Relaxed structures: LiRuO3

In LiRuO3, every Li atom was replaced by Na or K. Each began in the structure of LiRuO3, and the atoms and the lattice relaxed within its symmetry.

LiRuO3 (P21/m), relaxed in PBEsol (ABINIT):
{"group": "P2_1/m", "cell": {"a": 5.408, "b": 3.006, "c": 7.168, "beta": 97.51}, "sites": [["Li", "2e", 0.1145, 0.75, 0.3751], ["O", "2e", 0.1092, 0.75, 0.6553], ["O", "2e", 0.3217, 0.25, 0.9705], ["O", "2e", 0.4358, 0.75, 0.2926], ["Ru", "2e", 0.4023, 0.75, 0.808]]}

LiRuO3 (P21/m), relaxed in LDA (SIESTA):
{"group": "P2_1/m", "cell": {"a": 5.434, "b": 2.99, "c": 6.709, "beta": 95.04}, "sites": [["Li", "2e", 0.1297, 0.75, 0.3689], ["O", "2e", 0.0854, 0.75, 0.6651], ["O", "2e", 0.3216, 0.25, 0.9872], ["O", "2e", 0.4653, 0.75, 0.3159], ["Ru", "2e", 0.3846, 0.75, 0.805]]}

NaRuO3 (P21/m), spin-polarized, relaxed in r2SCAN (VASP):
{"group": "P2_1/m", "cell": {"a": 6.225, "b": 3.003, "c": 6.526, "beta": 104.69}, "sites": [["Na", "2e", 0.318, 0.25, 0.2554], ["O", "2e", 0.0451, 0.75, 0.3556], ["O", "2e", 0.2465, 0.75, 0.97], ["O", "2e", 0.3584, 0.25, 0.6402], ["Ru", "2e", 0.1772, 0.75, 0.6944]]}

NaRuO3 (P21/m), spin-polarized, relaxed in PBEsol (ABINIT):
{"group": "P2_1/m", "cell": {"a": 6.27, "b": 3.004, "c": 6.532, "beta": 105.14}, "sites": [["Na", "2e", 0.3133, 0.25, 0.2504], ["O", "2e", 0.0415, 0.75, 0.3591], ["O", "2e", 0.2437, 0.75, 0.9664], ["O", "2e", 0.3577, 0.25, 0.6392], ["Ru", "2e", 0.1784, 0.75, 0.6901]]}

NaRuO3 (P21/m), spin-polarized, relaxed in LDA (SIESTA) (doubtful):
{"group": "P2_1/m", "cell": {"a": 6.108, "b": 2.99, "c": 6.416, "beta": 105.24}, "sites": [["Na", "2e", 0.306, 0.25, 0.2507], ["O", "2e", 0.0415, 0.75, 0.3617], ["O", "2e", 0.2479, 0.75, 0.9735], ["O", "2e", 0.3675, 0.25, 0.6422], ["Ru", "2e", 0.185, 0.75, 0.6909]]}

KRuO3 (P21/m), spin-polarized, relaxed in PBEsol (ABINIT):
{"group": "P2_1/m", "cell": {"a": 6.635, "b": 3.062, "c": 7.178, "beta": 105.9}, "sites": [["K", "2e", 0.3057, 0.25, 0.2329], ["O", "2e", 0.036, 0.75, 0.3751], ["O", "2e", 0.2218, 0.75, 0.9239], ["O", "2e", 0.3402, 0.25, 0.6353], ["Ru", "2e", 0.1702, 0.75, 0.6718]]}

KRuO3 (P21/m), spin-polarized, relaxed in LDA (SIESTA) (doubtful):
{"group": "P2_1/m", "cell": {"a": 6.468, "b": 3.042, "c": 7.053, "beta": 105.81}, "sites": [["K", "2e", 0.3017, 0.25, 0.2328], ["O", "2e", 0.0365, 0.75, 0.3749], ["O", "2e", 0.2272, 0.75, 0.9301], ["O", "2e", 0.3462, 0.25, 0.6341], ["Ru", "2e", 0.1748, 0.75, 0.6726]]}
